Relaxed structures: Cd2Hg2SeTe3

In Cd2Hg2SeTe3, every Hg atom was replaced by Zn or Pb. Each began in the structure of Cd2Hg2SeTe3, and the atoms and the lattice relaxed within its symmetry.

Cd2Hg2SeTe3 (P3m1), relaxed in BEEF-vdW (VASP):
{"group": "P3m1", "cell": {"a": 4.675, "c": 15.331}, "sites": [["Cd", "1a", 0, 0, 0.2477], ["Cd", "1c", "2/3", "1/3", 0.5025], ["Hg", "1a", 0, 0, 0.7592], ["Hg", "1c", "2/3", "1/3", 0.9915], ["Se", "1a", 0, 0, 0.9385], ["Te", "1a", 0, 0, 0.4368], ["Te", "1c", "2/3", "1/3", 0.1824], ["Te", "1c", "2/3", "1/3", 0.6914]]}

Cd2Zn2SeTe3 (P3m1), relaxed in PBEsol (our DFT code):
{"group": "P3m1", "cell": {"a": 4.347, "c": 14.428}, "sites": [["Cd", "1a", 0, 0, 0.2427], ["Cd", "1c", "2/3", "1/3", 0.5143], ["Se", "1a", 0, 0, 0.9371], ["Te", "1a", 0, 0, 0.4352], ["Te", "1c", "2/3", "1/3", 0.164], ["Te", "1c", "2/3", "1/3", 0.7075], ["Zn", "1a", 0, 0, 0.7673], ["Zn", "1c", "2/3", "1/3", 0.9819]]}

Cd2Zn2SeTe3 (P3m1), relaxed in BEEF-vdW (VASP):
{"group": "P3m1", "cell": {"a": 4.472, "c": 14.835}, "sites": [["Cd", "1a", 0, 0, 0.2424], ["Cd", "1c", "2/3", "1/3", 0.5139], ["Se", "1a", 0, 0, 0.9365], ["Te", "1a", 0, 0, 0.4353], ["Te", "1c", "2/3", "1/3", 0.1643], ["Te", "1c", "2/3", "1/3", 0.7073], ["Zn", "1a", 0, 0, 0.7673], ["Zn", "1c", "2/3", "1/3", 0.9829]]}

Cd2Pb2SeTe3 (P3m1), unstable to distortion according to a learned potential, relaxed in PBEsol (our DFT code):
{"group": "P3m1", "cell": {"a": 4.597, "c": 16.512}, "sites": [["Cd", "1a", 0, 0, 0.2624], ["Cd", "1c", "2/3", "1/3", 0.4881], ["Pb", "1a", 0, 0, 0.7521], ["Pb", "1c", "2/3", "1/3", 0.0094], ["Se", "1a", 0, 0, 0.9365], ["Te", "1a", 0, 0, 0.4345], ["Te", "1c", "2/3", "1/3", 0.2063], ["Te", "1c", "2/3", "1/3", 0.6605]]}

Cd2Pb2SeTe3 (P3m1), unstable to distortion according to a learned potential, relaxed in BEEF-vdW (VASP):
{"group": "P3m1", "cell": {"a": 4.736, "c": 16.96}, "sites": [["Cd", "1a", 0, 0, 0.2616], ["Cd", "1c", "2/3", "1/3", 0.4885], ["Pb", "1a", 0, 0, 0.7519], ["Pb", "1c", "2/3", "1/3", 0.0082], ["Se", "1a", 0, 0, 0.9372], ["Te", "1a", 0, 0, 0.4348], ["Te", "1c", "2/3", "1/3", 0.2054], ["Te", "1c", "2/3", "1/3", 0.6623]]}

Cd2Pb2SeTe3 (P3m1), held on the lattice of Cd2Hg2SeTe3, relaxed in r2SCAN (our DFT code):
{"group": "P3m1", "cell": {"a": 4.572, "c": 14.984}, "sites": [["Cd", "1a", 0, 0, 0.2533], ["Cd", "1c", "2/3", "1/3", 0.4821], ["Pb", "1a", 0, 0, 0.7561], ["Pb", "1c", "2/3", "1/3", 0.0053], ["Se", "1a", 0, 0, 0.9465], ["Te", "1a", 0, 0, 0.4362], ["Te", "1c", "2/3", "1/3", 0.2058], ["Te", "1c", "2/3", "1/3", 0.6647]]}

Cd2Pb2SeTe3 (P3m1), held on the lattice of Cd2Hg2SeTe3, relaxed in PBEsol (our DFT code):
{"group": "P3m1", "cell": {"a": 4.527, "c": 14.839}, "sites": [["Cd", "1a", 0, 0, 0.2533], ["Cd", "1c", "2/3", "1/3", 0.4818], ["Pb", "1a", 0, 0, 0.756], ["Pb", "1c", "2/3", "1/3", 0.006], ["Se", "1a", 0, 0, 0.9459], ["Te", "1a", 0, 0, 0.4362], ["Te", "1c", "2/3", "1/3", 0.2064], ["Te", "1c", "2/3", "1/3", 0.6643]]}

Cd2Pb2SeTe3 (P3m1), held on the lattice of Cd2Hg2SeTe3, relaxed in BEEF-vdW (VASP):
{"group": "P3m1", "cell": {"a": 4.675, "c": 15.331}, "sites": [["Cd", "1a", 0, 0, 0.2538], ["Cd", "1c", "2/3", "1/3", 0.4837], ["Pb", "1a", 0, 0, 0.7557], ["Pb", "1c", "2/3", "1/3", 0.0047], ["Se", "1a", 0, 0, 0.9453], ["Te", "1a", 0, 0, 0.4361], ["Te", "1c", "2/3", "1/3", 0.2047], ["Te", "1c", "2/3", "1/3", 0.666]]}
